Relaxed structures: Cd3Sn4HgTe8

In Cd3Sn4HgTe8, one Sn atom in 8 (site 1 of 2) was replaced by In or Pb. All runs used one cell of 32 atoms, in which the atoms and the lattice relaxed.

Cd3Sn4HgTe8 (C2/m), relaxed in r2SCAN:
{"group": "C2/m", "cell": {"a": 15.113, "b": 8.843, "c": 7.656, "beta": 109.73}, "sites": [["Cd", "2b", 0, 0.5, 0], ["Cd", "4h", 0, 0.2507, 0.5], ["Hg", "2a", 0, 0, 0], ["Sn", "4e", 0.25, 0.25, 0], ["Sn", "4i", 0.2495, 0.5, 0.4957], ["Te", "4i", 0.1195, 0.5, 0.7472], ["Te", "4i", 0.1211, 0, 0.741], ["Te", "8j", 0.1207, 0.2559, 0.25]]}

Cd3Sn4HgTe8 (C2/m), relaxed in PBEsol:
{"group": "C2/m", "cell": {"a": 14.887, "b": 8.718, "c": 7.56, "beta": 109.78}, "sites": [["Cd", "2b", 0, 0.5, 0], ["Cd", "4h", 0, 0.2502, 0.5], ["Hg", "2a", 0, 0, 0], ["Sn", "4e", 0.25, 0.25, 0], ["Sn", "4i", 0.25, 0, 0.5023], ["Te", "4i", 0.1191, 0.5, 0.7464], ["Te", "4i", 0.1204, 0, 0.7419], ["Te", "8j", 0.12, 0.2546, 0.2488]]}

In substituting for Sn (site 1 of 2) in Cd3Sn4HgTe8 (C2/m), 1 in 8, relaxed in r2SCAN:
32
Lattice="0 -8.8237 0 -4.9432 4.4118 -7.2188 10.1681 4.4118 -7.1308" pbc="T T T"
Hg 5.21 0 -14.337
Te 6.396 2.266 -12.553
Te 2.751 4.412 -12.552
Te 6.396 6.557 -12.553
Te 2.684 0 -12.466
Cd 3.917 2.215 -10.758
Cd 3.917 6.609 -10.758
Sn 7.696 0 -10.713
Sn 0.139 4.412 -10.741
Te 1.417 -2.208 -9.017
Te 5.127 0 -9.019
Te 1.417 2.208 -9.017
Te 5.055 4.412 -8.977
Sn -1.176 -2.212 -7.198
Sn -1.176 2.212 -7.198
Cd 2.61 4.412 -7.181
Sn 6.396 -2.199 -7.148
Hg 2.646 0 -7.131
Sn 6.396 2.199 -7.148
Te 0.16 -4.412 -5.39
Te 3.799 -2.282 -5.342
Te 0.091 0 -5.334
Te 3.799 2.282 -5.342
In 5.087 -4.412 -3.592
Cd 1.306 -2.206 -3.59
Sn -2.468 0 -3.645
Cd 1.306 2.206 -3.59
Te 2.498 0 -1.856
Te -1.165 -6.556 -1.8
Te 2.529 -4.412 -1.846
Te -1.165 -2.267 -1.8
Cd 0.006 -4.412 -0.005

In substituting for Sn (site 1 of 2) in Cd3Sn4HgTe8 (C2/m), 1 in 8, relaxed in PBEsol:
32
Lattice="0 -8.7 0 -4.867 4.35 -7.1188 10.032 4.35 -7.0461" pbc="T T T"
Hg 5.148 0 -14.152
Te 6.315 2.218 -12.399
Te 2.736 4.35 -12.377
Te 6.315 6.482 -12.399
Te 2.679 0 -12.325
Sn 7.595 0 -10.592
Cd 3.874 2.179 -10.623
Sn 0.145 4.35 -10.616
Cd 3.874 6.521 -10.623
Te 1.423 -2.179 -8.877
Te 5.043 0 -8.902
Te 1.423 2.179 -8.877
Te 5.007 4.35 -8.867
Sn -1.147 -2.18 -7.105
Sn 6.309 -2.173 -7.059
Cd -4.854 0 -7.126
Sn -1.147 2.18 -7.105
Sn 6.309 2.173 -7.059
Cd 2.573 4.35 -7.096
Hg 2.61 0 -7.048
Te 0.157 -4.35 -5.301
Te 3.737 -2.233 -5.291
Te 0.113 0 -5.271
Te 3.737 2.233 -5.291
Sn -2.427 0 -3.577
In 5.021 -4.35 -3.54
Cd 1.29 -2.174 -3.543
Cd 1.29 2.174 -3.543
Te -1.146 -6.48 -1.766
Te 2.469 -4.35 -1.815
Te -1.146 -2.22 -1.766
Te 2.451 0 -1.824

Pb substituting for Sn (site 1 of 2) in Cd3Sn4HgTe8 (C2/m), 1 in 8, relaxed in r2SCAN:
32
Lattice="0 -8.8626 0 -4.9513 4.4313 -7.2507 10.1851 4.4313 -7.1625" pbc="T T T"
Te 2.776 0 -12.624
Te 6.409 2.265 -12.595
Te 2.779 4.431 -12.576
Te 6.409 6.597 -12.595
Pb 0.155 0 -10.836
Sn 7.703 0 -10.756
Cd 3.918 2.216 -10.812
Sn 0.139 4.431 -10.807
Cd 3.918 6.646 -10.812
Te 5.105 0 -9.083
Te 1.464 -2.311 -8.995
Te 1.464 2.311 -8.995
Te 5.118 4.431 -8.999
Hg -4.909 4.431 -7.277
Cd 2.636 -4.431 -7.176
Sn -1.173 -2.208 -7.215
Sn 6.396 -2.23 -7.186
Hg 2.612 0 -7.24
Cd 10.164 0 -7.151
Sn -1.173 2.208 -7.215
Sn 6.396 2.23 -7.186
Te 0.144 -4.431 -5.362
Te 3.759 -2.232 -5.425
Te 0.099 0 -5.39
Te 3.759 2.232 -5.425
Sn -2.467 0 -3.657
Cd 1.311 -6.637 -3.599
Cd 1.311 -2.226 -3.599
Te 2.495 0 -1.884
Te -1.18 -6.591 -1.817
Te 2.433 -4.431 -1.758
Te -1.18 -2.272 -1.817

Pb substituting for Sn (site 1 of 2) in Cd3Sn4HgTe8 (C2/m), 1 in 8, relaxed in PBEsol:
32
Lattice="0 -8.7295 0 -4.8676 4.3647 -7.1466 10.0473 4.3647 -7.0832" pbc="T T T"
Te 6.331 2.219 -12.45
Te 6.331 6.511 -12.45
Te 2.768 0 -12.448
Te 2.755 4.365 -12.419
Cd 3.881 -2.18 -10.671
Pb 0.166 0 -10.689
Cd 3.881 2.18 -10.671
Sn 0.151 4.365 -10.674
Sn 7.605 0 -10.636
Te 5.052 0 -8.956
Te 1.466 -2.261 -8.867
Te 1.466 2.261 -8.867
Te 5.039 4.365 -8.901
Hg 2.562 0 -7.15
Cd 2.612 -4.365 -7.082
Sn -1.142 -2.181 -7.124
Sn 6.316 -2.189 -7.097
Cd 10.027 0 -7.071
Sn -1.142 2.181 -7.124
Sn 6.316 2.189 -7.097
Te 3.713 -2.178 -5.368
Te 3.713 2.178 -5.368
Te 0.157 -4.365 -5.307
Te 0.118 0 -5.297
Cd 1.295 -6.541 -3.557
Cd 1.295 -2.189 -3.557
Sn -2.43 0 -3.59
Te -1.151 -6.508 -1.781
Te 2.386 -4.365 -1.76
Te -1.151 -2.221 -1.781
Te 2.465 0 -1.841
Hg 0.028 0 -0.021
